Computed properties of TaCr4CN4 (P3m1)

This crystal was modelled from TaNb4CN4 (P3m1; itself made from NbN by substitution) by replacing Nb by Cr.

How was it computed?
PBE: plane-wave DFT (VASP), gave the structure
MACE-MPA-0: machine-learned potential, relaxed for itself

Computing times, on virtual CPUs of a shared server
Method | k-points | One run
PBE (VASP) | 12×12×2 | not given
rSCAN (Quantum ESPRESSO) | 12×12×2 | 9.8 min on 6 CPUs
MACE-MPA-0 | n/a | under 1 s on 1 CPU
One run is the wall time to compute the 10-atom cell from scratch, at fixed geometry with those k-points, plus any analysis of its bands, orbitals and charges, which differs between methods.

The density of states is a broadened average over interpolated bands, and can be 20% or more from the value at the Fermi level itself. The properties listed below are for a state with no moment on Cr. The formation energy's elemental references include diamond-cubic C.

What does the calculation predict?
Formation energy (eV/atom): PBE gives −0.493, MACE-MPA-0 gives −0.409
Volume per atom (Å³): PBE gives 8.76, MACE-MPA-0 gives 8.77
Bulk modulus (GPa): MACE-MPA-0 gives 260
Density of states at E_F (states/eV per atom): PBE gives 0.59

It has no band gap in PBE, and the states at the Fermi level are mainly Cr d.

What is known of its stability?
At 0 K, MACE-MPA-0 finds no imaginary vibration in a supercell of 40 atoms.

Where are the atoms?
The crystal is trigonal (P3m1). Its primitive cell in POSCAR format:
TaCr4CN4
1.0
1.3812 0 2.3922
1.3812 0 -2.3922
0 13.2573 0
C N Cr Ta
1 4 4 1
Direct
0.6667 0.3333 0.206
0.6667 0.3333 0.0117
0.6667 0.3333 0.7867
0.6667 0.3333 0.5937
0.6667 0.3333 0.4005
0 0 0.6906
0 0 0.4982
0 0 0.3038
0 0 0.1091
0 0 0.8997